Relaxed structures: C2Si

Films of C2Si with (11-20) faces were cut to different thicknesses. Each has the bulk's composition, and bare surfaces. Indices refer to the conventional cell of the ordered crystal (P3m1). On the cubic axes of the simpler crystal in which Si and C aren't told apart, (11-20) is of the type {110}. The in-plane lattice was held at the bulk's, and all atoms relaxed.

C2Si (P3m1), relaxed in r2SCAN+rVV10:
{"group": "P3m1", "cell": {"a": 2.927, "c": 7.17}, "sites": [["C", "1a", 0, 0, 0.3531], ["C", "1b", "1/3", "2/3", 0.998], ["C", "1c", "2/3", "1/3", 0.4275], ["C", "1c", "2/3", "1/3", 0.6422], ["Si", "1a", 0, 0, 0.0911], ["Si", "1b", "1/3", "2/3", 0.7381]]}

The (11-20) surface of C2Si (P3m1), 4.4 Å film, relaxed in r2SCAN:
18
Lattice="7.1756 0 0 0 5.0752 0 0 0 15.9278" pbc="T T F"
C 0.008 2.552 6.334
C 2.712 0.841 6.421
Si 1.783 2.382 6.581
Si 6.497 4.138 6.666
C 4.006 0.733 6.951
C 4.722 4.442 7.175
C 0.107 0.096 7.964
Si 1.935 0.056 7.964
C 4.623 1.781 7.964
Si 6.55 1.803 7.964
C 4.011 3.295 7.964
C 2.519 3.393 7.964
C 4.722 4.442 8.753
C 4.006 0.733 8.977
Si 1.783 2.382 9.347
Si 6.497 4.138 9.262
C 2.712 0.841 9.506
C 0.008 2.552 9.594

The (11-20) surface of C2Si (P3m1), 4.4 Å film, relaxed in PBEsol:
18
Lattice="7.1823 0 0 0 5.0612 0 0 0 15.9278" pbc="T T F"
C 0.003 2.537 6.324
C 2.719 0.837 6.418
Si 1.781 2.377 6.575
Si 6.504 4.136 6.657
C 4.013 0.73 6.955
C 4.727 4.433 7.18
C 0.11 0.097 7.964
Si 1.937 0.054 7.964
C 4.619 1.78 7.964
Si 6.551 1.804 7.964
C 4.018 3.28 7.964
C 2.527 3.377 7.964
C 4.727 4.433 8.748
C 4.013 0.73 8.973
Si 6.504 4.136 9.271
Si 1.781 2.377 9.353
C 2.719 0.837 9.51
C 0.003 2.537 9.603

The (11-20) surface of C2Si (P3m1), 4.4 Å film, relaxed in r2SCAN+rVV10:
18
Lattice="7.1701 0 0 0 5.0695 0 0 0 15.9278" pbc="T T F"
C 0.007 2.548 6.333
C 2.71 0.839 6.42
Si 1.782 2.381 6.577
Si 6.492 4.136 6.663
C 4.004 0.731 6.95
C 4.719 4.436 7.174
C 0.107 0.096 7.964
Si 1.933 0.056 7.964
C 4.619 1.78 7.964
Si 6.545 1.802 7.964
C 4.007 3.29 7.964
C 2.516 3.388 7.964
C 4.719 4.436 8.753
C 4.004 0.731 8.978
Si 6.492 4.136 9.265
Si 1.782 2.381 9.351
C 2.71 0.839 9.508
C 0.007 2.548 9.595

The (11-20) surface of C2Si (P3m1), 5.9 Å film, relaxed in r2SCAN:
24
Lattice="7.1756 0 0 0 5.0752 0 0 0 17.3917" pbc="T T F"
C 0.062 2.637 6.245
C 2.627 0.787 6.44
Si 1.78 2.341 6.521
Si 6.471 4.174 6.672
C 4.032 0.726 6.899
C 4.664 4.41 6.892
C 4.702 1.879 7.315
C 4.024 3.235 7.321
Si 6.531 1.797 7.737
C 2.61 3.324 7.83
Si 1.932 5.044 7.906
C 0.031 0.097 7.999
C 0.031 2.635 9.393
Si 1.932 2.506 9.486
C 2.61 0.787 9.561
Si 6.531 4.334 9.654
C 4.024 0.698 10.07
C 4.702 4.417 10.077
C 4.664 1.872 10.5
C 4.032 3.263 10.492
Si 6.471 1.636 10.72
Si 1.78 4.878 10.871
C 2.627 3.324 10.951
C 0.062 0.1 11.146

The (11-20) surface of C2Si (P3m1), 5.9 Å film, relaxed in PBEsol:
24
Lattice="7.1823 0 0 0 5.0612 0 0 0 17.3917" pbc="T T F"
C 0.055 2.623 6.228
C 2.637 0.777 6.442
Si 1.778 2.331 6.52
Si 6.479 4.172 6.666
C 4.035 0.718 6.908
C 4.668 4.404 6.906
C 4.703 1.88 7.318
C 4.028 3.223 7.328
Si 6.536 1.8 7.742
C 2.62 3.311 7.833
Si 1.93 5.029 7.916
C 0.034 0.099 8.008
C 0.034 2.63 9.383
Si 1.93 2.498 9.476
C 2.62 0.781 9.558
Si 6.536 4.33 9.65
C 4.028 0.693 10.064
C 4.703 4.41 10.074
C 4.668 1.874 10.486
C 4.035 3.248 10.484
Si 6.479 1.641 10.725
Si 1.778 4.862 10.871
C 2.637 3.308 10.95
C 0.055 0.092 11.164

The (11-20) surface of C2Si (P3m1), 5.9 Å film, relaxed in r2SCAN+rVV10:
24
Lattice="7.1701 0 0 0 5.0695 0 0 0 17.3917" pbc="T T F"
C 0.06 2.633 6.244
C 2.625 0.785 6.439
Si 1.78 2.34 6.519
Si 6.467 4.172 6.669
C 4.029 0.724 6.902
C 4.661 4.405 6.894
C 4.698 1.877 7.32
C 4.021 3.231 7.325
Si 6.527 1.796 7.741
C 2.607 3.32 7.833
Si 1.93 5.039 7.907
C 0.032 0.097 8
C 0.032 2.632 9.392
Si 1.93 2.504 9.485
C 2.607 0.785 9.559
Si 6.527 4.33 9.651
C 4.021 0.696 10.067
C 4.698 4.411 10.071
C 4.661 1.87 10.497
C 4.029 3.258 10.489
Si 6.467 1.637 10.723
Si 1.78 4.874 10.873
C 2.625 3.319 10.952
C 0.06 0.098 11.148

The (11-20) surface of C2Si (P3m1), 7.3 Å film, relaxed in r2SCAN:
30
Lattice="7.1756 0 0 0 5.0752 0 0 0 18.8556" pbc="T T F"
C 0.033 2.576 6.33
C 2.744 0.845 6.467
Si 1.801 2.394 6.565
Si 6.423 4.147 6.625
C 4.031 0.694 7.038
C 4.685 4.388 7.073
Si 1.907 0.005 7.875
C 0.066 0.076 7.909
Si 6.552 1.764 7.86
C 2.546 3.373 7.935
C 4.645 1.724 8.016
C 4.067 3.35 8.011
C 2.567 0.836 9.428
C 4.107 0.868 9.428
Si 1.833 2.526 9.428
C 7.163 2.571 9.428
C 4.624 4.218 9.428
Si 6.542 4.288 9.428
C 4.645 1.724 10.84
C 4.067 3.35 10.845
C 0.066 0.076 10.947
C 2.546 3.373 10.921
Si 1.907 0.005 10.981
Si 6.552 1.764 10.996
C 4.031 0.694 11.817
C 4.685 4.388 11.782
Si 6.423 4.147 12.231
Si 1.801 2.394 12.291
C 2.744 0.845 12.388
C 0.033 2.576 12.526

The (11-20) surface of C2Si (P3m1), 7.3 Å film, relaxed in PBEsol:
30
Lattice="7.1823 0 0 0 5.0612 0 0 0 18.8556" pbc="T T F"
C 0.028 2.561 6.312
C 2.759 0.839 6.46
Si 1.8 2.383 6.568
Si 6.43 4.137 6.627
C 4.036 0.693 7.055
C 4.689 4.376 7.103
Si 1.912 0.008 7.877
C 0.069 0.079 7.911
Si 6.553 1.765 7.858
C 2.556 3.361 7.939
C 4.638 1.723 8.034
C 4.071 3.332 8.024
C 2.582 0.834 9.428
C 4.117 0.873 9.428
Si 1.827 2.517 9.428
C 7.167 2.564 9.428
C 4.621 4.214 9.428
Si 6.542 4.281 9.428
C 4.638 1.723 10.822
C 4.071 3.332 10.832
C 0.069 0.079 10.945
C 2.556 3.361 10.917
Si 1.912 0.008 10.978
Si 6.553 1.765 10.997
C 4.036 0.693 11.801
C 4.689 4.376 11.753
Si 6.43 4.137 12.228
Si 1.8 2.383 12.288
C 2.759 0.839 12.395
C 0.028 2.561 12.544

The (11-20) surface of C2Si (P3m1), 7.3 Å film, relaxed in r2SCAN+rVV10:
30
Lattice="7.1701 0 0 0 5.0695 0 0 0 18.8556" pbc="T T F"
C 0.033 2.572 6.327
C 2.742 0.843 6.465
Si 1.801 2.393 6.561
Si 6.419 4.144 6.622
C 4.028 0.693 7.039
C 4.682 4.381 7.074
Si 1.906 0.005 7.875
C 0.066 0.077 7.91
Si 6.547 1.763 7.86
C 2.544 3.368 7.936
C 4.641 1.722 8.018
C 4.064 3.344 8.013
C 2.565 0.834 9.428
C 4.105 0.867 9.428
Si 1.83 2.523 9.428
C 7.157 2.568 9.428
C 4.62 4.214 9.428
Si 6.537 4.284 9.428
C 4.641 1.722 10.838
C 4.064 3.344 10.843
C 0.066 0.077 10.946
C 2.544 3.368 10.919
Si 1.906 0.005 10.98
Si 6.547 1.763 10.996
C 4.028 0.693 11.816
C 4.682 4.381 11.781
Si 6.419 4.144 12.233
Si 1.801 2.393 12.294
C 2.742 0.843 12.39
C 0.033 2.572 12.528

The (11-20) surface of C2Si (P3m1), 8.8 Å film, relaxed in r2SCAN:
36
Lattice="7.1756 0 0 0 5.0752 0 0 0 20.3195" pbc="T T F"
C 0.044 2.578 6.322
C 2.763 0.848 6.487
Si 1.803 2.385 6.586
Si 6.414 4.143 6.62
C 4.053 0.71 7.076
C 4.704 4.395 7.102
Si 6.558 1.758 7.842
C 0.068 0.076 7.896
C 2.553 3.369 7.934
Si 1.907 5.068 7.864
C 4.66 1.741 8.018
C 4.075 3.357 8.05
C 2.554 0.833 9.419
Si 1.84 2.529 9.429
C 7.167 2.572 9.404
Si 6.515 4.279 9.409
C 4.085 0.837 9.517
C 4.609 4.199 9.506
C 4.609 1.662 10.814
C 4.085 3.375 10.803
C 7.167 0.035 10.916
Si 6.515 1.741 10.911
C 2.554 3.371 10.9
Si 1.84 5.066 10.891
C 4.075 0.819 12.269
C 4.66 4.279 12.302
C 2.553 0.832 12.385
C 0.068 2.613 12.423
Si 1.907 2.53 12.456
Si 6.558 4.296 12.478
C 4.704 1.857 13.217
C 4.053 3.248 13.243
Si 6.414 1.605 13.699
Si 1.803 4.922 13.734
C 2.763 3.385 13.833
C 0.044 0.04 13.997

The (11-20) surface of C2Si (P3m1), 8.8 Å film, relaxed in PBEsol:
36
Lattice="7.1823 0 0 0 5.0612 0 0 0 20.3195" pbc="T T F"
C 0.039 2.56 6.311
C 2.785 0.841 6.48
Si 1.803 2.372 6.596
Si 6.421 4.13 6.622
C 4.059 0.705 7.1
C 4.709 4.381 7.138
Si 6.557 1.759 7.848
C 0.072 0.078 7.896
C 2.564 3.358 7.943
Si 1.913 5.057 7.866
C 4.651 1.731 8.063
C 4.08 3.343 8.085
C 2.566 0.834 9.418
Si 1.835 2.524 9.434
C 7.171 2.568 9.407
Si 6.512 4.273 9.402
C 4.095 0.848 9.506
C 4.603 4.19 9.504
C 4.603 1.659 10.816
C 4.095 3.378 10.813
C 7.171 0.037 10.912
Si 6.512 1.742 10.918
C 2.566 3.365 10.902
Si 1.835 5.054 10.885
C 4.08 0.812 12.235
C 4.651 4.261 12.256
C 2.564 0.828 12.376
C 0.072 2.609 12.424
Si 1.913 2.527 12.453
Si 6.557 4.29 12.471
C 4.709 1.85 13.181
C 4.059 3.235 13.219
Si 6.421 1.599 13.697
Si 1.803 4.902 13.723
C 2.785 3.371 13.839
C 0.039 0.03 14.009

The (11-20) surface of C2Si (P3m1), 8.8 Å film, relaxed in r2SCAN+rVV10:
36
Lattice="7.1701 0 0 0 5.0695 0 0 0 20.3195" pbc="T T F"
C 0.044 2.573 6.321
C 2.762 0.845 6.485
Si 1.803 2.383 6.583
Si 6.41 4.14 6.617
C 4.05 0.709 7.078
C 4.701 4.388 7.104
Si 6.553 1.757 7.843
C 0.068 0.076 7.898
C 2.55 3.365 7.936
Si 1.905 5.063 7.865
C 4.656 1.739 8.021
C 4.071 3.352 8.053
C 2.552 0.832 9.419
Si 1.838 2.526 9.43
C 7.161 2.57 9.404
Si 6.51 4.275 9.409
C 4.082 0.836 9.517
C 4.606 4.196 9.507
C 4.606 1.661 10.813
C 4.082 3.371 10.802
C 7.161 0.035 10.915
Si 6.51 1.74 10.911
C 2.552 3.367 10.9
Si 1.838 5.061 10.89
C 4.071 0.817 12.267
C 4.656 4.274 12.298
C 2.55 0.83 12.383
C 0.068 2.61 12.422
Si 1.905 2.528 12.455
Si 6.553 4.292 12.477
C 4.701 1.854 13.215
C 4.05 3.244 13.241
Si 6.41 1.605 13.702
Si 1.803 4.918 13.736
C 2.762 3.38 13.835
C 0.044 0.039 13.999
